Triclinic SrAu2GeS2Se2 from first principles

SrAu2GeS2Se2 was derived from SrAu2GeS2Se2 (C2) by rearranging the S and Se atoms into a pattern of space group P1.

Method
We optimised the atoms and lattice with plane-wave HSE06 in VASP. For comparison we relaxed it with r2SCAN (VASP) and the machine-learned potential SevenNet-0.

Computing times, on virtual CPUs of a shared Intel Xeon server
Method | k-points | One run
HSE06 (VASP) | 3×3×2 | 21 min on 16 CPUs
r2SCAN (VASP) | 4×4×3 | 4.5 min on 8 CPUs
HSE12s (VASP) | 2×2×2 | 6.5 min on 12 CPUs
SevenNet-0 | n/a | under 1 s on 1 CPU
One run is the wall time to compute the 16-atom cell from scratch, at fixed geometry with those k-points, plus any analysis of its bands, orbitals and charges, which differs between methods. Semilocal runs correct the energies, forces and stresses of HSE06 (VASP) for a coarse k-mesh, and a single run's time leaves them out.

The formation energy's elemental references include the S8 molecule. The HSE06 k-mesh is coarse, which can put its gap about 0.05 eV off.

Structure
Triclinic, P1 (No. 1), with a = 6.434 Å, b = 7.589 Å, c = 9.205 Å, α = 92.6°, β = 90.0°, γ = 91.0°
S (0.332, 0.244, 0.613), (0.790, 0.666, 0.161), (0.724, 0.179, 0.346), (0.210, 0.354, 0.158)
Se (0.181, 0.714, 0.874), (0.668, 0.828, 0.637), (0.282, 0.855, 0.332), (0.816, 0.287, 0.870)
Ge (0.502, 0.033, 0.490), (0.001, 0.505, 0.013)
Sr (0.983, 0.011, 0.087), (0.507, 0.517, 0.412)
Au (0.987, 0.824, 0.496), (0.497, 0.305, 0.009), (0.018, 0.223, 0.490), (0.503, 0.704, 0.012)

Properties
Method | Band gap (eV) | Formation energy (eV/atom) | Volume per atom (Å³) | Bulk modulus (GPa)
HSE06 | 2.40 | −0.767 | 28.06 | n/a
r2SCAN | 1.59 | −0.789 | 26.70 | n/a
SevenNet-0 | n/a | −0.698 | 30.76 | 7

In HSE06 the gap is direct in this ordered cell; the valence edge is mainly Au d and Au s. PBEsol in the program VASP disagrees on the band gap, giving 0.80 eV.

Stability
At 0 K, SevenNet-0 finds no imaginary vibration in a supercell of 64 atoms. In HSE06 another ordering, of space group P21212, lies 7 meV/atom lower.